Relaxed structures: Gd2Si2O7

Films of Gd2Si2O7 with (010) faces were cut to different thicknesses. Each has the bulk's composition, and bare surfaces. Indices refer to the conventional cell of the ordered crystal (P21/c). The in-plane lattice was held at the bulk's, and all atoms relaxed.

The (010) surface of Gd2Si2O7 (P21/c), 5.5 Å film, spin-polarized, relaxed in PBEsol:
11
Lattice="5.6413 0.0001 0 -0.4817 4.6903 0 0 0 17.4118" pbc="T T F"
O 3.029 1.549 6.603
O 0.418 4.447 6.719
Gd 4.9 2.602 7.066
Si 1.963 0.726 7.505
O 0.901 1.757 8.299
O 2.821 0 8.706
O 4.259 2.934 9.112
Si 3.197 3.965 9.906
Gd 0.259 2.089 10.346
O 4.742 0.243 10.693
O 2.131 3.141 10.809

The (010) surface of Gd2Si2O7 (P21/c), 5.5 Å film, spin-polarized, relaxed in r2SCAN:
11
Lattice="5.6676 -0.0021 0 -0.4858 4.6855 0 0 0 17.4118" pbc="T T F"
O 3.027 1.534 6.604
O 0.407 4.462 6.741
Gd 4.931 2.571 7.052
Si 1.969 0.729 7.52
O 0.927 1.766 8.314
O 2.834 -0.001 8.706
O 4.255 2.918 9.098
Si 3.212 3.954 9.891
Gd 0.251 2.113 10.36
O 4.774 0.221 10.67
O 2.155 3.15 10.808

The (010) surface of Gd2Si2O7 (P21/c), 11.0 Å film, spin-polarized, relaxed in PBEsol:
22
Lattice="5.6413 0.0001 0 -0.4817 4.6903 0 0 0 22.9033" pbc="T T F"
O 0.666 4.351 6.524
O 3.275 1.375 6.834
Gd 4.888 2.829 7.131
Si 1.984 0.656 7.484
O 0.839 1.708 8.098
O 1.989 4.579 8.895
O 4.429 3.349 9.192
Si 3.129 4.028 9.95
Gd 0.419 1.777 10.335
O 2.339 2.914 10.844
O 4.179 0.576 10.855
O 1.358 0.576 12.048
O 5.159 2.914 12.059
Gd 3.24 1.777 12.568
Si 0.309 4.028 12.953
O 1.609 3.349 13.711
O 4.81 4.579 14.008
O 3.66 1.708 14.806
Si 4.805 0.656 15.419
Gd 2.067 2.829 15.773
O 0.454 1.375 16.069
O 3.487 4.351 16.379

The (010) surface of Gd2Si2O7 (P21/c), 11.0 Å film, spin-polarized, relaxed in r2SCAN:
22
Lattice="5.6676 -0.0021 0 -0.4858 4.6855 0 0 0 22.9033" pbc="T T F"
O 0.681 4.359 6.516
O 3.293 1.353 6.838
Gd 4.914 2.825 7.108
Si 1.996 0.655 7.482
O 0.86 1.709 8.084
O 1.991 4.573 8.888
O 4.431 3.36 9.175
Si 3.133 4.023 9.934
Gd 0.42 1.769 10.332
O 4.182 0.567 10.839
O 2.357 2.91 10.828
O 1.348 0.568 12.064
O 5.191 2.909 12.075
Gd 3.253 1.768 12.571
Si 0.299 4.024 12.969
O 1.598 3.361 13.729
O 4.825 4.572 14.015
O 3.694 1.708 14.819
Si 4.83 0.654 15.422
Gd 2.08 2.826 15.795
O 0.459 1.354 16.065
O 3.514 4.358 16.387

The (010) surface of Gd2Si2O7 (P21/c), 16.5 Å film, spin-polarized, relaxed in PBEsol:
33
Lattice="5.6413 0.0001 0 -0.4817 4.6903 0 0 0 28.3948" pbc="T T F"
O 0.609 4.412 6.505
O 3.2 1.486 6.792
Gd 4.873 2.857 7.127
Si 1.951 0.708 7.457
O 0.802 1.724 8.125
O 2.032 4.587 8.805
O 4.438 3.372 9.209
Si 3.112 4.06 9.92
Gd 0.357 1.853 10.347
O 4.143 0.611 10.833
O 2.302 2.947 10.795
O 1.339 0.579 11.986
O 5.113 2.958 12.164
Gd 3.175 1.806 12.553
Si 0.392 4.045 12.961
O 1.712 3.316 13.616
O 0 0 14.197
O 3.447 1.375 14.779
Si 4.767 0.645 15.434
Gd 1.984 2.884 15.842
O 0.047 1.732 16.23
O 3.821 4.111 16.409
O 2.858 1.743 17.6
O 1.017 4.079 17.562
Gd 4.803 2.837 18.048
Si 2.047 0.63 18.475
O 0.722 1.319 19.186
O 3.127 0.103 19.59
O 4.357 2.966 20.27
Si 3.208 3.983 20.938
Gd 0.287 1.834 21.268
O 1.959 3.204 21.603
O 4.551 0.278 21.89

The (010) surface of Gd2Si2O7 (P21/c), 16.5 Å film, spin-polarized, relaxed in r2SCAN:
33
Lattice="5.6676 -0.0021 0 -0.4858 4.6855 0 0 0 28.3948" pbc="T T F"
O 0.621 4.417 6.486
O 3.212 1.465 6.781
Gd 4.899 2.846 7.092
Si 1.962 0.703 7.444
O 0.82 1.72 8.102
O 2.034 4.578 8.786
O 4.44 3.376 9.181
Si 3.116 4.05 9.892
Gd 0.352 1.846 10.333
O 4.144 0.597 10.806
O 2.319 2.939 10.766
O 1.325 0.566 11.987
O 5.137 2.951 12.175
Gd 3.183 1.792 12.545
Si 0.382 4.038 12.965
O 1.705 3.32 13.61
O 0 0 14.197
O 3.477 1.363 14.785
Si 4.799 0.646 15.43
Gd 1.999 2.891 15.85
O 0.045 1.733 16.22
O 3.857 4.118 16.408
O 2.863 1.745 17.629
O 1.038 4.086 17.589
Gd 4.83 2.837 18.062
Si 2.066 0.634 18.503
O 0.741 1.307 19.214
O 3.148 0.106 19.609
O 4.362 2.963 20.293
Si 3.22 3.98 20.951
Gd 0.283 1.837 21.303
O 1.969 3.218 21.614
O 4.561 0.267 21.909
